Sr6Te2S3Se (C2)

Sr6Te2S3Se was built from Sr6S5Se (C2/m) by replacing 40% of the S by Te in an ordered pattern.

We optimised the atoms and lattice with plane-wave r2SCAN in our DFT code, keeping the symmetry. For comparison we relaxed it with the hybrid HSE06 (VASP) and PBEsol (our DFT code).

Computing times, on virtual CPUs of a shared AMD EPYC server
Method | k-points | One run
r2SCAN (our DFT code) | 5×5×4 | 2.9 min on 1 CPU
PBEsol (our DFT code) | 5×5×4 | 1.9 min on 1 CPU
r2SCAN+D3(BJ)-ATM (our DFT code) | 5×5×4 | 90 s on 1 CPU
RS-DDH (our DFT code) | 3×3×2 | 70 s on 2 CPUs
HSE06 (VASP) | 2×2×2 | not given
One run is the wall time to compute the 12-atom cell from scratch, at fixed geometry with those k-points, plus any analysis of its bands, orbitals and charges, which differs between methods. One run of RS-DDH (our DFT code) leaves out the run for its permittivity. Semilocal runs correct the energies, forces and stresses of HSE06 (VASP) for a coarse k-mesh, and a single run's time leaves them out.

Spin-orbit coupling is left out of the properties listed below, though the crystal holds Te. The formation energy's elemental references include the S8 molecule. The HSE06 k-mesh is coarse, which can put its gap about 0.05 eV off.

{"space_group": "C2 (No. 5)", "abc_angstrom": [7.742, 13.407, 7.697], "angles": [90, 109.13, 90], "sites": [["S", "2b", 0, 0.4992, 0.5], ["Te", "2a", 0, 0.3287, 0], ["S", "2a", 0, 0.6662, 0], ["Te", "2b", 0, 0.1697, 0.5], ["S", "2b", 0, 0.8336, 0.5], ["Se", "2a", 0, 0.0025, 0], ["Sr", "4c", 0.2453, 0.4997, 0.2532], ["Sr", "4c", 0.2304, 0.8392, 0.2545], ["Sr", "4c", 0.2769, 0.1611, 0.2509]]}

Property | Method and value
Band gap (eV) | r2SCAN gives 2.34, HSE06 gives 2.73, PBEsol gives 1.73
Formation energy (eV/atom) | r2SCAN gives −2.275, HSE06 gives −2.135, PBEsol gives −1.990
Volume per atom (Å³) | r2SCAN gives 31.45, HSE06 gives 31.36, PBEsol gives 30.21
Mean static permittivity | r2SCAN gives 12.0, PBEsol gives 13.1
Bulk modulus (GPa) | PBEsol gives 44

In r2SCAN the gap is indirect; the valence edge is mainly Te p; the conduction edge is mainly Sr d.

At 0 K, r2SCAN finds no imaginary vibration at the zone centre. Its r2SCAN energy of mixing from Sr6S5Se and Sr6Te5Se in the C2/m structure is +40 meV/atom.